Magnetic moments of Ag2CoMn3O8 (R3m)

The starting structure is that of Li2CoMn3O8 (R-3m), with Li replaced by Ag.

VASP relaxed the atoms and the lattice in PBE+U, with PBE PAW potentials (O, Mn_pv, Co, Ag), a 520 eV cutoff, Gaussian smearing of 0.05 eV, U = 3.9 eV on Mn d, U = 3.32 eV on Co d and 5×5×5 k-points along the computed cell's own vectors. r2SCAN was run once at that geometry, with no U, from the same starting spins. The spins are collinear and spin–orbit coupling is left out, so no moment has an orbital part. An atom's moment is the part within a sphere round it, so the atoms' moments needn't add up to the cell's. In a test, such moments on V to Ni lay typically 0.2 to 0.4 μB from measured ordered moments. In a test, a search of spin orders like the one below ended with antiparallel spins for three in four known antiferromagnets, and with parallel ones for seven in eight ferromagnets.

Computing times, on virtual CPUs of a shared Intel Xeon server
Method | k-points | Work | Runs | Total CPU time
PBE+U (VASP) | 5×5×5 | 1 cell of 28 atoms, relaxed | 19 | 8 h
r2SCAN (VASP) | 5×5×5 | 1 cell of 28 atoms, fixed geometry | 1 | 2.2 h
A total includes any relaxation, mostly from another method's geometry, and further runs for band edges, spin states, other properties or references, whose cells and meshes can differ.

The relaxed crystal lies within 0.1 Å of the higher symmetry R-3m. In a test of crystals so near a higher symmetry, about one in twenty had stopped over 1 meV per atom short of its minimum. The PBE+U formation energy is against the pure elements, each relaxed by the same method but with no U on Mn or Co. It includes the fitted corrections of Wang et al. (2021) that the Materials Project uses: −0.687 eV for each O, −1.668 eV for each Mn and −1.638 eV for each Co. In a test on known compounds, such values lay typically 0.05 eV per atom from measured enthalpies, and over 0.18 in one case of ten. It doesn't show whether the crystal is stable against other compounds.

The crystal is trigonal (R3m). Its 28-atom cell in fractional coordinates:
a, b, c = 6.05, 6.05, 10.982 Å; α, β, γ = 105.99°, 90°, 60°
O 0.8648 0.2703 0.4055
O 0.6352 0.7296 0.0944
O 0.6555 0.689 0.6026
O 0.6555 0.2582 0.6026
O 0.0863 0.2582 0.6026
O 0.4141 0.7415 0.8972
O 0.8443 0.7415 0.8972
O 0.8443 0.3113 0.8972
O 0.3648 0.2703 0.9055
O 0.1352 0.7296 0.5944
O 0.1555 0.689 0.1026
O 0.1555 0.2582 0.1026
O 0.5863 0.2582 0.1026
O 0.9141 0.7415 0.3972
O 0.3443 0.7415 0.3972
O 0.3443 0.3113 0.3972
Mn 0.0001 0.5 0.4999
Mn 0.4999 0.5 0.4999
Mn 0.0001 0.9998 0.4999
Mn 0.5001 0.5 0.9999
Mn 0.9999 0.5 0.9999
Mn 0.5001 0.9998 0.9999
Co 0.7496 0.5008 0.7511
Co 0.2496 0.5008 0.2511
Ag 0.9345 0.131 0.1964
Ag 0.5655 0.869 0.3034
Ag 0.4345 0.131 0.6964
Ag 0.0655 0.869 0.8034

Spin moments in μB, in the same order of atoms:
PBE+U: −0.17 0.17 −0.07 −0.07 −0.07 0.14 0.14 0.14 0.17 −0.17 0.07 0.07 0.07 −0.14 −0.14 −0.14 3.42 3.42 3.42 −3.42 −3.42 −3.42 2.70 −2.70 0.02 −0.03 −0.02 0.03
r2SCAN: −0.08 0.08 0.02 0.02 0.02 0.08 0.08 0.08 0.08 −0.08 −0.02 −0.02 −0.02 −0.08 −0.08 −0.08 3.10 3.10 3.10 −3.10 −3.10 −3.10 2.68 −2.68 −0.01 −0.01 0.01 0.01

Property | Method and value
Net spin moment of the 28-atom cell | PBE+U gives 0.00 μB, r2SCAN gives 0.00 μB
Formation energy | PBE+U gives −1.419 eV/atom
Volume | PBE+U gives 11.79 Å³ per atom

In PBE+U the state given has antiparallel spins that cancel, and a gap at the computed k-points. Its spins started with sizes of 5 μB on Mn and 4 μB on Co. The cell was doubled to hold this order. The crystal was first relaxed from a start with parallel spins, and two other patterns of signs were then tried at that geometry. The lower lay 11 meV per atom of Co or Mn below the first state, so it was relaxed in its turn and is the one given. The first had parallel spins, with a net moment of 24.00 μB for this cell. An order that wasn't tried may lie lower. The same was done from low starting moments on Co, which ended 2 meV per atom higher, with up to 0.1 μB on Co. The relaxation kept the symmetry of the atoms and their starting spins. Any distortions of under 0.02 Å were then averaged out. The crystal started in the space group R-3m and ended in R3m. That change may belong to this one state at 0 K, and need not be seen in a sample.